Relaxed structures: NaAu2N

In NaAu2N, every Na atom was replaced by Li, In or Hg. Each began in the structure of NaAu2N, and the atoms and the lattice relaxed within its symmetry.

InAu2N (P4/mmm), unstable to distortion according to a learned potential, relaxed in PBEsol (VASP):
{"group": "P4/mmm", "cell": {"a": 4.139, "c": 5.205}, "sites": [["Au", "2f", 0, 0.5, 0], ["In", "1b", 0, 0, 0.5], ["N", "1a", 0, 0, 0]]}

InAu2N (P4/mmm), held on the lattice of NaAu2N, relaxed in PBEsol (VASP):
{"group": "P4/mmm", "cell": {"a": 4.144, "c": 4.875}, "sites": [["Au", "2f", 0, 0.5, 0], ["In", "1b", 0, 0, 0.5], ["N", "1a", 0, 0, 0]]}
